Relaxed structures: ZnSiN2

Films of ZnSiN2 with (11-20) faces were cut to different thicknesses. Each has the bulk's composition, and bare surfaces. Indices refer to the conventional cell of the ordered crystal (R3m). The in-plane lattice was held at the bulk's, and all atoms relaxed.

The (11-20) surface of ZnSiN2 (R3m), 6.2 Å film, relaxed in PBE (VASP):
16
Lattice="5.525 0.0005 0 -1.7237 5.0588 0 0 0 17.6248" pbc="T T F"
N 0.756 3.115 6.15
Zn 1.103 4.941 6.609
N 4.609 0.76 6.77
Si -0.608 2.433 6.77
Zn 1.839 2.56 7.914
Si 0.072 0.047 7.993
N 1.67 0.602 8.035
N 3.864 3.249 7.998
N 4.726 0.719 9.626
Si -0.79 2.576 9.632
N 0.808 3.132 9.589
Zn 2.701 0.031 9.711
N 3.747 3.29 10.855
Si -1.47 4.962 10.855
Zn 1.965 2.412 11.016
N 1.618 0.586 11.475

The (11-20) surface of ZnSiN2 (R3m), 7.7 Å film, relaxed in PBE (VASP):
20
Lattice="5.525 0.0005 0 -1.7237 5.0588 0 0 0 19.1665" pbc="T T F"
N 0.733 3.108 6.127
Zn 1.108 4.932 6.547
N 4.607 0.745 6.77
Si -0.608 2.411 6.773
N 1.676 0.602 7.947
Zn 1.832 2.551 7.922
Si 0.074 0.064 8.026
N 3.874 3.243 8.073
Zn 2.693 0.06 9.583
N 4.779 0.679 9.583
Si -0.766 2.562 9.583
N 0.826 3.127 9.583
Si 0.074 0.064 11.141
N 3.874 3.243 11.094
N 1.676 0.602 11.22
Zn 1.832 2.551 11.244
N 4.607 0.745 12.396
Si -0.608 2.411 12.394
Zn 1.108 4.932 12.619
N 0.733 3.108 13.04
